Tb6Mn23P (Fm-3m)

The starting structure is that of Mg23Ce6As (Fm-3m), with Ce replaced by Tb, Mg replaced by Mn, and As replaced by P.

VASP relaxed the atoms and the lattice in PBE, with PBE PAW potentials (P, Mn_pv, Tb_3), a 520 eV cutoff, Gaussian smearing of 0.1 eV and 4×4×4 k-points along the computed cell's own vectors. The spins are collinear and spin–orbit coupling is left out, so no moment has an orbital part. An atom's moment is the part within a sphere round it, so the atoms' moments needn't add up to the cell's. In a test, such moments on V to Ni lay typically 0.2 to 0.4 μB from measured ordered moments.

Computing times, on virtual CPUs of a shared server
Method | k-points | Work | Runs | Total CPU time
PBE (VASP) | 4×4×4 | 1 cell of 30 atoms, relaxed | 3 | 39 h
A total includes any relaxation, mostly from another method's geometry, and further runs for band edges, spin states, other properties or references, whose cells and meshes can differ.

The 4f electrons of Tb are frozen in the core, as in Tb³⁺, so no computed moment includes theirs. By Hund's rules the free ion has 9 μB, from spin and orbit together, and a crystal's field can lower that. The PBE formation energy is against the pure elements, each relaxed by the same method, and has no fitted corrections. In a test on known compounds, such values lay typically 0.05 eV per atom from measured enthalpies, and over 0.18 in one case of ten. It doesn't show whether the crystal is stable against other compounds.

The crystal is cubic (Fm-3m). Its 30-atom cell in JSON:
{"lattice_angstrom": [[0.0, 6.1655, 6.1655], [6.1655, 0.0, 6.1655], [6.1655, 6.1655, 0.0]], "species": ["P", "Mn", "Mn", "Mn", "Mn", "Mn", "Mn", "Mn", "Mn", "Mn", "Mn", "Mn", "Mn", "Mn", "Mn", "Mn", "Mn", "Mn", "Mn", "Mn", "Mn", "Mn", "Mn", "Mn", "Tb", "Tb", "Tb", "Tb", "Tb", "Tb"], "fractional": [[0.0, 0.0, 0.0], [0.8226, 0.8226, 0.5322], [0.8226, 0.5322, 0.8226], [0.5322, 0.8226, 0.8226], [0.8226, 0.8226, 0.8226], [0.1774, 0.1774, 0.4678], [0.1774, 0.4678, 0.1774], [0.4678, 0.1774, 0.1774], [0.1774, 0.1774, 0.1774], [0.6223, 0.6223, 0.1331], [0.6223, 0.1331, 0.6223], [0.1331, 0.6223, 0.6223], [0.6223, 0.6223, 0.6223], [0.3777, 0.3777, 0.8669], [0.3777, 0.8669, 0.3777], [0.8669, 0.3777, 0.3777], [0.3777, 0.3777, 0.3777], [0.0, 0.0, 0.5], [0.5, 0.0, 0.5], [0.0, 0.5, 0.5], [0.5, 0.5, 0.0], [0.0, 0.5, 0.0], [0.5, 0.0, 0.0], [0.5, 0.5, 0.5], [0.7849, 0.7849, 0.2151], [0.2151, 0.7849, 0.2151], [0.7849, 0.2151, 0.2151], [0.2151, 0.2151, 0.7849], [0.7849, 0.2151, 0.7849], [0.2151, 0.7849, 0.7849]]}

Spin moments in μB, without the 4f electrons of Tb, in the same order of atoms:
PBE: 0.07 2.38 2.38 2.38 2.38 2.38 2.38 2.38 2.38 2.73 2.73 2.73 2.73 2.73 2.73 2.73 2.73 −2.63 −2.63 −2.63 −2.63 −2.63 −2.63 −2.86 0.00 0.00 0.00 0.00 0.00 0.00

Property | Method and value
Net spin moment of the 30-atom cell, without the 4f electrons of Tb | PBE gives 22.93 μB
Formation energy | PBE gives 0.002 eV/atom
Volume | PBE gives 15.62 Å³ per atom

In PBE the state given has antiparallel spins that don't cancel, and no gap or one of under 0.1 eV. Its spins started with sizes of 4 μB on Mn. The crystal was relaxed from a start with parallel spins. No other order was tried, so the true one is left open. The relaxation kept the symmetry of the atoms and their starting spins. Any distortions of under 0.02 Å were then averaged out.